Relaxed structures: CsAlO2

In CsAlO2, every O atom was replaced by S or Se. Each began in the structure of CsAlO2, and the atoms and the lattice relaxed within its symmetry.

CsAlO2 (Fd-3m), relaxed in WC (GPAW):
{"group": "Fd-3m", "origin": 2, "cell": {"a": 8.143}, "sites": [["Al", "8b", 0.125, 0.125, 0.625], ["Cs", "8a", 0.125, 0.125, 0.125], ["O", "16d", 0, 0, 0.5]]}

CsAlS2 (Fd-3m), unstable to distortion according to a learned potential, relaxed in WC (GPAW):
{"group": "Fd-3m", "origin": 2, "cell": {"a": 10.131}, "sites": [["Al", "8b", 0.125, 0.125, 0.625], ["Cs", "8a", 0.125, 0.125, 0.125], ["S", "16d", 0, 0, 0.5]]}

CsAlSe2 (Fd-3m), unstable to distortion according to a learned potential, relaxed in WC (GPAW):
{"group": "Fd-3m", "origin": 2, "cell": {"a": 10.706}, "sites": [["Al", "8b", 0.125, 0.125, 0.625], ["Cs", "8a", 0.125, 0.125, 0.125], ["Se", "16d", 0, 0, 0.5]]}
